Computed properties of CaSnGe3O9 (C2)

This crystal was modelled from CaGe4O9 (C2) by replacing 25% of the Ge by Sn in an ordered pattern.

Structure relaxed by HSE06 in the program VASP. Relaxed separately: r2SCAN (VASP) and the machine-learned potential MACE-MPA-0.

Computing times, on virtual CPUs of a shared AMD EPYC server
Method | k-points | One run
HSE06 (VASP) | 2×2×3 | 7.5 min on 16 CPUs
r2SCAN (VASP) | 5×5×6 | 3.2 min on 8 CPUs
MACE-MPA-0 | n/a | under 1 s on 1 CPU
One run is the wall time to compute the 14-atom cell from scratch, at fixed geometry with those k-points, plus any analysis of its bands, orbitals and charges, which differs between methods. Semilocal runs correct the energies, forces and stresses of HSE06 (VASP) for a coarse k-mesh, and a single run's time leaves them out.

The HSE06 k-mesh is coarse, which can put its gap about 0.1 eV off.

{"space_group": "C2 (No. 5)", "abc_angstrom": [7.362, 11.322, 4.931], "angles": [90, 117.17, 90], "sites": [["O", "2a", 0, 0.2332, 0], ["O", "4c", 0.3883, 0.3217, 0.1607], ["O", "4c", 0.353, 0.0623, 0.138], ["O", "4c", 0.1968, 0.4169, 0.4874], ["O", "4c", 0.2698, 0.1734, 0.5698], ["Ca", "2a", 0, 0.9983, 0], ["Sn", "2a", 0, 0.6844, 0], ["Ge", "2b", 0, 0.5025, 0.5], ["Ge", "4c", 0.2211, 0.2877, 0.3114]]}

Ca has 7 O at 2.43 to 2.66 Å; Sn has 6 O at 2.03 to 2.08 Å; Ge has 4 O at 1.73 to 1.77 Å.

At 0 K, MACE-MPA-0 finds no imaginary vibration in a supercell of 28 atoms. Its HSE06 energy of mixing from CaGe4O9 and CaSn4O9 in the C2 structure is −43 meV/atom.

Property | HSE06 | r2SCAN | MACE-MPA-0
Band gap (eV) | 4.97 | 3.70 | n/a
Formation energy (eV/atom) | −1.988 | −2.089 | −2.051
Volume per atom (Å³) | 13.06 | 13.05 | 13.44
Bulk modulus (GPa) | n/a | n/a | 99
Harmonic-mean electron mass (m_e) | n/a | 0.358 | n/a

In HSE06 the conduction edge is mainly O s and Ge s.